Relaxed structures: Ta2NbN3

In Ta2NbN3, one Ta atom in 12 (3-fold site) was replaced by Zr, W or Pb. All runs used one cell of 36 atoms, in which the atoms and the lattice relaxed.

Ta2NbN3 (P-6), relaxed in PBEsol (VASP):
{"group": "P-6", "cell": {"a": 5.189, "c": 2.895}, "sites": [["N", "3k", 0.0597, 0.7239, 0.5], ["Nb", "1a", 0, 0, 0], ["Ta", "1c", "1/3", "2/3", 0], ["Ta", "1f", "2/3", "1/3", 0.5]]}

Zr substituting for Ta (3-fold site) in Ta2NbN3 (P-6), 1 in 12, relaxed in PBEsol (VASP):
{"group": "R3", "cell": {"a": 8.999, "c": 17.405}, "sites": [["N", "9b", 0.1977, 0.8001, 0.3334], ["N", "9b", 0.201, 0.7963, 0.6667], ["N", "9b", 0.2016, 0.796, 0.1666], ["N", "9b", 0.2016, 0.7963, 0.9999], ["N", "9b", 0.2016, 0.796, 0.5002], ["N", "9b", 0.2018, 0.7959, 0.8332], ["Nb", "9b", 0.0001, 0.3328, 0.2501], ["Nb", "9b", 0.0005, 0.3337, 0.0833], ["Ta", "3a", 0, 0, 0.1667], ["Ta", "3a", 0, 0, 0.3333], ["Ta", "3a", 0, 0, 0.4982], ["Ta", "3a", 0, 0, 0.8351], ["Ta", "3a", 0, 0, 0], ["Ta", "9b", 0.0006, 0.6668, 0.0833], ["Ta", "9b", 0.0006, 0.6667, 0.9167], ["Zr", "3a", 0, 0, 0.6666]]}

W substituting for Ta (3-fold site) in Ta2NbN3 (P-6), 1 in 12, relaxed in PBEsol (VASP):
{"group": "R3", "cell": {"a": 8.981, "c": 17.348}, "sites": [["N", "9b", 0.2012, 0.7962, 0.1667], ["N", "9b", 0.2014, 0.7959, 0.3333], ["N", "9b", 0.2014, 0.796, 0.8332], ["N", "9b", 0.2016, 0.7959, 0.5001], ["N", "9b", 0.2016, 0.796, 0], ["N", "9b", 0.2034, 0.7942, 0.6666], ["Nb", "9b", 0, 0.3329, 0.25], ["Nb", "9b", 0.0001, 0.3332, 0.4167], ["Ta", "3a", 0, 0, 0.1659], ["Ta", "3a", 0, 0, 0.3332], ["Ta", "3a", 0, 0, 0.4999], ["Ta", "3a", 0, 0, 0.6667], ["Ta", "3a", 0, 0, 0.8342], ["Ta", "9b", 0, 0.6668, 0.4166], ["Ta", "9b", 0.0004, 0.6668, 0.9167], ["W", "3a", 0, 0, 0]]}

Pb substituting for Ta (3-fold site) in Ta2NbN3 (P-6), 1 in 12, relaxed in PBEsol (VASP):
{"group": "R3", "cell": {"a": 9.082, "c": 17.295}, "sites": [["N", "9b", 0.1854, 0.813, 0.6667], ["N", "9b", 0.2006, 0.796, 0], ["N", "9b", 0.2013, 0.7958, 0.5016], ["N", "9b", 0.2015, 0.7953, 0.832], ["N", "9b", 0.2015, 0.7974, 0.3333], ["N", "9b", 0.2019, 0.7954, 0.1664], ["Nb", "9b", 0.0037, 0.3348, 0.2494], ["Nb", "9b", 0.0038, 0.335, 0.4172], ["Pb", "3a", 0, 0, 0.0001], ["Ta", "3a", 0, 0, 0.1682], ["Ta", "3a", 0, 0, 0.333], ["Ta", "3a", 0, 0, 0.4997], ["Ta", "3a", 0, 0, 0.6673], ["Ta", "3a", 0, 0, 0.8322], ["Ta", "9b", 0.0038, 0.6692, 0.2497], ["Ta", "9b", 0.0038, 0.669, 0.4169]]}
